Relaxed structures: LaGaSc2O6

Biaxial strain was applied to LaGaSc2O6 in the (10-10) plane. Positive strain is tensile. Indices refer to the conventional cell of the ordered crystal (R3). The atoms and the rest of the lattice relaxed, so that the only stress is the imposed one.

LaGaSc2O6 (R3), -1.2% biaxial strain in the (10-10) plane, relaxed in PBE:
10
Lattice="-2.7068 4.6902 1.6074 2.7057 4.6902 1.6055 0.0011 4.6812 -3.1861" pbc="T T T"
O 0.721 5.758 -1.506
O -1.192 7.988 -1.208
O 1.633 7.99 -0.446
Sc 0.003 0.112 0.008
La -0.015 3.708 -0.004
Ga -0.004 7.003 0.02
Sc 0.003 11.151 0.019
O -1.647 5.778 0.137
O 0.924 5.786 1.409
O -0.427 8.002 1.693

LaGaSc2O6 (R3), -2.4% biaxial strain in the (10-10) plane, relaxed in PBE:
10
Lattice="-2.6741 4.6357 1.6318 2.6726 4.6357 1.6293 0.0015 4.6193 -3.2134" pbc="T T T"
O 0.709 5.676 -1.512
O -1.167 7.891 -1.216
O 1.613 7.895 -0.444
Sc 0.006 0.109 0.017
La -0.028 3.649 -0.011
Ga -0.007 6.924 0.037
Sc 0.007 10.999 0.034
O -1.628 5.716 0.152
O 0.911 5.729 1.431
O -0.416 7.92 1.726

LaGaSc2O6 (R3), -3.6% biaxial strain in the (10-10) plane, relaxed in PBE:
10
Lattice="-2.641 4.5805 1.6541 2.64 4.5805 1.6524 0.001 4.559 -3.2448" pbc="T T T"
O 0.696 5.595 -1.522
O -1.14 7.793 -1.232
O 1.594 7.801 -0.443
Sc 0.01 0.107 0.025
La -0.041 3.593 -0.019
Sc 0.013 10.846 0.043
Ga -0.011 6.845 0.051
O -1.613 5.656 0.165
O 0.896 5.667 1.451
O -0.404 7.836 1.757

LaGaSc2O6 (R3), -3.6% biaxial strain in the (10-10) plane, other dimensions held, relaxed in PBE:
10
Lattice="-2.6405 4.5733 1.5814 2.6405 4.5733 1.5814 0 4.5733 -3.1628" pbc="T T T"
O 0.691 5.621 -1.49
O -1.156 7.814 -1.197
O 1.58 7.817 -0.472
Sc 0.006 0.104 0.012
La -0.019 3.576 -0.019
Ga -0.004 6.832 0.008
Sc 0.009 10.846 -0.003
O -1.615 5.656 0.133
O 0.894 5.646 1.374
O -0.387 7.826 1.654
